Orthorhombic Mo3Co2Ni from first principles

Mo3Co2Ni was derived from Fe3Co2Ni (Cmmm; itself made from CoFe by substitution) by replacing Fe by Mo.

VASP relaxed the cell in PBEsol, with PBE PAW potentials (Co, Ni, Mo_sv), a 500 eV cutoff, Gaussian smearing of 0.1 eV. A copy was also relaxed with the machine-learned potential PET-OMat-S.

Computing times, on virtual CPUs of a shared server
Method | k-points | One run
PBEsol (VASP) | 10×10×12 | 2.3 min on 4 CPUs
PET-OMat-S | n/a | under 1 s on 1 CPU
One run is the wall time to compute the 6-atom cell from scratch, at fixed geometry with those k-points, plus any analysis of its bands, orbitals and charges, which differs between methods.

The cell's proportions changed by 25% as it relaxed. The density of states is a broadened average over interpolated bands, and can be 20% or more from the value at the Fermi level itself. The properties listed below are for a state with no moment on Co or Ni.

data_Mo3Co2Ni
_symmetry_space_group_name_H-M 'Cmmm'
_symmetry_Int_Tables_number 65
_cell_length_a 3.699
_cell_length_b 11.068
_cell_length_c 3.684
_cell_angle_alpha 90
_cell_angle_beta 90
_cell_angle_gamma 90
loop_
_atom_site_label
_atom_site_fract_x
_atom_site_fract_y
_atom_site_fract_z
Mo1 0 0 0
Mo2 0 0.3323 0
Co1 0 0.1669 0.5
Ni1 0 0.5 0.5

At 0 K, PET-OMat-S finds no imaginary vibration in a supercell of 48 atoms.

Property | Method and value
Formation energy (eV/atom) | PBEsol gives −0.007, PET-OMat-S gives 0.023
Volume per atom (Å³) | PBEsol gives 12.57, PET-OMat-S gives 12.97
Bulk modulus (GPa) | PET-OMat-S gives 241
Density of states at E_F (states/eV per atom) | PBEsol gives 0.78

It has no band gap in PBEsol, and the states at the Fermi level are mainly Co d and Mo d.